Relaxed structures: Sr2SiO4

In Sr2SiO4, every Sr atom was replaced by Cd or Pb. Each began in the structure of Sr2SiO4, and the atoms and the lattice relaxed within its symmetry.

Sr2SiO4 (I4/mmm), relaxed in HISS (our DFT code):
{"group": "I4/mmm", "cell": {"a": 3.68, "c": 12.189}, "sites": [["O", "4c", 0, 0.5, 0], ["O", "4e", 0, 0, 0.146], ["Si", "2a", 0, 0, 0], ["Sr", "4e", 0, 0, 0.3557]]}

Cd2SiO4 (I4/mmm), unstable to distortion according to a learned potential, relaxed in r2SCAN (our DFT code):
{"group": "I4/mmm", "cell": {"a": 3.519, "c": 11.798}, "sites": [["Cd", "4e", 0, 0, 0.3478], ["O", "4c", 0, 0.5, 0], ["O", "4e", 0, 0, 0.1561], ["Si", "2a", 0, 0, 0]]}

Cd2SiO4 (I4/mmm), unstable to distortion according to a learned potential, relaxed in PBEsol (our DFT code):
{"group": "I4/mmm", "cell": {"a": 3.518, "c": 11.788}, "sites": [["Cd", "4e", 0, 0, 0.3474], ["O", "4c", 0, 0.5, 0], ["O", "4e", 0, 0, 0.1567], ["Si", "2a", 0, 0, 0]]}

Cd2SiO4 (I4/mmm), unstable to distortion according to a learned potential, relaxed in vdW-DF3-opt2 (Quantum ESPRESSO):
{"group": "I4/mmm", "cell": {"a": 3.529, "c": 11.871}, "sites": [["Cd", "4e", 0, 0, 0.3472], ["O", "4c", 0, 0.5, 0], ["O", "4e", 0, 0, 0.1567], ["Si", "2a", 0, 0, 0]]}

Cd2SiO4 (I4/mmm), unstable to distortion according to a learned potential, relaxed in HSE06 (our DFT code):
{"group": "I4/mmm", "cell": {"a": 3.523, "c": 11.74}, "sites": [["Cd", "4e", 0, 0, 0.3482], ["O", "4c", 0, 0.5, 0], ["O", "4e", 0, 0, 0.1561], ["Si", "2a", 0, 0, 0]]}

Cd2SiO4 (I4/mmm), unstable to distortion according to a learned potential, relaxed in HISS (our DFT code):
{"group": "I4/mmm", "cell": {"a": 3.509, "c": 11.646}, "sites": [["Cd", "4e", 0, 0, 0.3484], ["O", "4c", 0, 0.5, 0], ["O", "4e", 0, 0, 0.1564], ["Si", "2a", 0, 0, 0]]}

Cd2SiO4 (I4/mmm), unstable to distortion according to a learned potential, relaxed in WC (SIESTA):
{"group": "I4/mmm", "cell": {"a": 3.524, "c": 11.887}, "sites": [["Cd", "4e", 0, 0, 0.3476], ["O", "4c", 0, 0.5, 0], ["O", "4e", 0, 0, 0.1567], ["Si", "2a", 0, 0, 0]]}

Pb2SiO4 (I4/mmm), unstable to distortion according to a learned potential, relaxed in r2SCAN (our DFT code):
{"group": "I4/mmm", "cell": {"a": 3.693, "c": 13.377}, "sites": [["O", "4c", 0, 0.5, 0], ["O", "4e", 0, 0, 0.1308], ["Pb", "4e", 0, 0, 0.3588], ["Si", "2a", 0, 0, 0]]}

Pb2SiO4 (I4/mmm), unstable to distortion according to a learned potential, relaxed in PBEsol (our DFT code):
{"group": "I4/mmm", "cell": {"a": 3.698, "c": 13.046}, "sites": [["O", "4c", 0, 0.5, 0], ["O", "4e", 0, 0, 0.1351], ["Pb", "4e", 0, 0, 0.3564], ["Si", "2a", 0, 0, 0]]}

Pb2SiO4 (I4/mmm), unstable to distortion according to a learned potential, relaxed in WC (GPAW):
{"group": "I4/mmm", "cell": {"a": 3.704, "c": 12.999}, "sites": [["O", "4c", 0, 0.5, 0], ["O", "4e", 0, 0, 0.1363], ["Pb", "4e", 0, 0, 0.3557], ["Si", "2a", 0, 0, 0]]}

Pb2SiO4 (I4/mmm), unstable to distortion according to a learned potential, relaxed in vdW-DF3-opt2 (Quantum ESPRESSO):
{"group": "I4/mmm", "cell": {"a": 3.713, "c": 13.02}, "sites": [["O", "4c", 0, 0.5, 0], ["O", "4e", 0, 0, 0.1362], ["Pb", "4e", 0, 0, 0.3555], ["Si", "2a", 0, 0, 0]]}

Pb2SiO4 (I4/mmm), unstable to distortion according to a learned potential, relaxed in HSE06 (our DFT code):
{"group": "I4/mmm", "cell": {"a": 3.683, "c": 13.654}, "sites": [["O", "4c", 0, 0.5, 0], ["O", "4e", 0, 0, 0.1276], ["Pb", "4e", 0, 0, 0.3626], ["Si", "2a", 0, 0, 0]]}

Pb2SiO4 (I4/mmm), unstable to distortion according to a learned potential, relaxed in HISS (our DFT code):
{"group": "I4/mmm", "cell": {"a": 3.663, "c": 13.567}, "sites": [["O", "4c", 0, 0.5, 0], ["O", "4e", 0, 0, 0.1277], ["Pb", "4e", 0, 0, 0.362], ["Si", "2a", 0, 0, 0]]}

Cd2SiO4 (I4/mmm), held on the lattice of Sr2SiO4, relaxed in r2SCAN (our DFT code):
{"group": "I4/mmm", "cell": {"a": 3.705, "c": 12.24}, "sites": [["Cd", "4e", 0, 0, 0.3528], ["O", "4c", 0, 0.5, 0], ["O", "4e", 0, 0, 0.1508], ["Si", "2a", 0, 0, 0]]}

Cd2SiO4 (I4/mmm), held on the lattice of Sr2SiO4, relaxed in PBEsol (our DFT code):
{"group": "I4/mmm", "cell": {"a": 3.694, "c": 12.17}, "sites": [["Cd", "4e", 0, 0, 0.3514], ["O", "4c", 0, 0.5, 0], ["O", "4e", 0, 0, 0.1523], ["Si", "2a", 0, 0, 0]]}

Cd2SiO4 (I4/mmm), held on the lattice of Sr2SiO4, relaxed in vdW-DF3-opt2 (Quantum ESPRESSO):
{"group": "I4/mmm", "cell": {"a": 3.707, "c": 12.23}, "sites": [["Cd", "4e", 0, 0, 0.351], ["O", "4c", 0, 0.5, 0], ["O", "4e", 0, 0, 0.1525], ["Si", "2a", 0, 0, 0]]}

Cd2SiO4 (I4/mmm), held on the lattice of Sr2SiO4, relaxed in HSE06 (our DFT code):
{"group": "I4/mmm", "cell": {"a": 3.699, "c": 12.224}, "sites": [["Cd", "4e", 0, 0, 0.3539], ["O", "4c", 0, 0.5, 0], ["O", "4e", 0, 0, 0.1502], ["Si", "2a", 0, 0, 0]]}

Cd2SiO4 (I4/mmm), held on the lattice of Sr2SiO4, relaxed in HISS (our DFT code):
{"group": "I4/mmm", "cell": {"a": 3.68, "c": 12.188}, "sites": [["Cd", "4e", 0, 0, 0.3539], ["O", "4c", 0, 0.5, 0], ["O", "4e", 0, 0, 0.1502], ["Si", "2a", 0, 0, 0]]}

Cd2SiO4 (I4/mmm), held on the lattice of Sr2SiO4, relaxed in WC (SIESTA):
{"group": "I4/mmm", "cell": {"a": 3.708, "c": 12.222}, "sites": [["Cd", "4e", 0, 0, 0.3517], ["O", "4c", 0, 0.5, 0], ["O", "4e", 0, 0, 0.1528], ["Si", "2a", 0, 0, 0]]}
